MgAuAgIn (F-43m)

This crystal was built from MgIrAgIn (F-43m) by replacing Ir by Au.

Our DFT code relaxed the cell in r2SCAN, with our DFT code's soft PAW datasets, plane waves to 500 eV, Gaussian smearing of 0.1 eV. A copy was also relaxed with the hybrid HSE06 (our DFT code).

Computing times, on virtual CPUs of a shared Intel Xeon server
Method | k-points | One run
r2SCAN (our DFT code) | 10×10×10 | 60 s on 1 CPU
MS-B86bl (VASP) | 10×10×10 | not given
SCAN (GPAW) | 10×10×10 | not given
HSE06 (our DFT code) | 8×8×8 | 83 s on 4 CPUs
One run is the wall time to compute the 4-atom cell from scratch, at fixed geometry with those k-points, plus any analysis of its bands, orbitals and charges, which differs between methods.

The plasma energy is the unscreened one, from the bands' slopes on the Fermi surface, which was sampled on a fine grid of its own, and not on the k-mesh. It is not the plasmon's energy, which is shifted by transitions between bands. Among metals that have been measured, Drude fits to optical data mostly come within 10% of such values for simple and noble metals. They are up to about 40% lower for transition metals and their compounds, and lower still for strongly correlated ones. Spin-orbit coupling can matter with Au: in tests on metals with 5d elements, it lowered the plasma energy by 5% typically and 17% at most. The product ρλ of resistivity and mean free path follows from the Fermi surface alone, which was sampled on a fine grid of its own, and not on the k-mesh. It assumes one mean free path λ for all electrons, and gives neither ρ nor λ by itself. The smaller it is, the less resistivity a thin film's or wire's surfaces add. As a guide to real films it is rough: among metals that have been measured, fits to resistivity against thickness match it for some, and are larger for most, at times tenfold. Spin-orbit coupling can matter with Au: in tests on W and Pt, it raised ρλ by 10 to 25%. HSE06 tends to make a metal's bands too wide and its moments too large, so a GGA is often nearer to measurement.

Formation energy (eV/atom): r2SCAN gives −0.303, HSE06 gives −0.317
Volume per atom (Å³): r2SCAN gives 18.59, HSE06 gives 18.81
Drude plasma energy (mean over directions), in eV: r2SCAN gives 7.72
Resistivity times mean free path, ρλ (mean over directions), in 10⁻¹⁶ Ω m²: r2SCAN gives 11.73

It has no band gap in r2SCAN. It has none in HSE06 either.

At 0 K, PBEsol in our DFT code finds an imaginary vibration in a supercell of 256 atoms, which may only come from too few k-points, though PBEsol in the program GPAW finds no imaginary vibration at the zone centre.

Cubic, F-43m (No. 216), with a = 6.675 Å
Mg 4a (0, 0, 0)
Ag 4d (1/4, 1/4, 3/4)
In 4b (0, 0, 1/2)
Au 4c (1/4, 1/4, 1/4)